Relaxed structures: InN

The amount of Si in InN was varied, by putting it in place of one N atom in cells of 32, 16 and 8 atoms. In each cell the atoms and the lattice relaxed.

InN (Fm-3m), relaxed in TPSS (VASP):
{"group": "Fm-3m", "cell": {"a": 4.686}, "sites": [["In", "4a", 0, 0, 0], ["N", "4b", 0, 0, 0.5]]}

Si substituting for N in InN (Fm-3m), 6.25% Si, relaxed in r2SCAN (VASP):
{"group": "Im-3m", "cell": {"a": 9.473}, "sites": [["In", "8c", 0.25, 0.25, 0.25], ["In", "12d", 0, 0.25, 0.5], ["In", "12e", 0, 0, 0.2664], ["N", "6b", 0, 0, 0.5], ["N", "24h", 0, 0.2555, 0.2555], ["Si", "2a", 0, 0, 0]]}

Si substituting for N in InN (Fm-3m), 6.25% Si, relaxed in PBE (Quantum ESPRESSO):
{"group": "Im-3m", "cell": {"a": 9.575}, "sites": [["In", "8c", 0.25, 0.25, 0.25], ["In", "12d", 0, 0.25, 0.5], ["In", "12e", 0, 0, 0.2669], ["N", "6b", 0, 0, 0.5], ["N", "24h", 0, 0.2554, 0.2554], ["Si", "2a", 0, 0, 0]]}

Si substituting for N in InN (Fm-3m), 12.5% Si, relaxed in r2SCAN (VASP):
{"group": "Fm-3m", "cell": {"a": 9.621}, "sites": [["In", "8c", 0.25, 0.25, 0.25], ["In", "24e", 0, 0, 0.2396], ["N", "4a", 0, 0, 0], ["N", "24d", 0, 0.25, 0.25], ["Si", "4b", 0, 0, 0.5]]}

Si substituting for N in InN (Fm-3m), 12.5% Si, relaxed in PBE (Quantum ESPRESSO):
{"group": "Fm-3m", "cell": {"a": 9.728}, "sites": [["In", "8c", 0.25, 0.25, 0.25], ["In", "24e", 0, 0, 0.2391], ["N", "4a", 0, 0, 0], ["N", "24d", 0, 0.25, 0.25], ["Si", "4b", 0, 0, 0.5]]}

Si substituting for N in InN (Fm-3m), 25% Si, relaxed in r2SCAN (VASP):
{"group": "R3m", "cell": {"a": 7.35, "c": 9.43}, "sites": [["In", "3a", 0, 0, 0.9303], ["In", "9b", 0.0327, 0.5164, 0.9654], ["N", "9b", 0.0043, 0.5022, 0.5629], ["Si", "3a", 0, 0, 0.5215]]}

Si substituting for N in InN (Fm-3m), 25% Si, relaxed in PBE (Quantum ESPRESSO):
{"group": "R3m", "cell": {"a": 7.463, "c": 9.944}, "sites": [["In", "3a", 0, 0, 0.9235], ["In", "9b", 0.0289, 0.5145, 0.956], ["N", "9b", 0.0054, 0.5027, 0.5769], ["Si", "3a", 0, 0, 0.5147]]}

Si substituting for N in InN (Fm-3m), 25% Si, relaxed in TPSS (VASP) (doubtful: this method may have relaxed the cell to another structure than the given one):
{"group": "R3m", "cell": {"a": 7.064, "c": 8.593}, "sites": [["In", "3a", 0, 0, 0.9894], ["In", "9b", 0.0166, 0.5083, 0.9989], ["N", "9b", 0.168, 0.3359, 0.8435], ["Si", "3a", 0, 0, 0.5203]]}
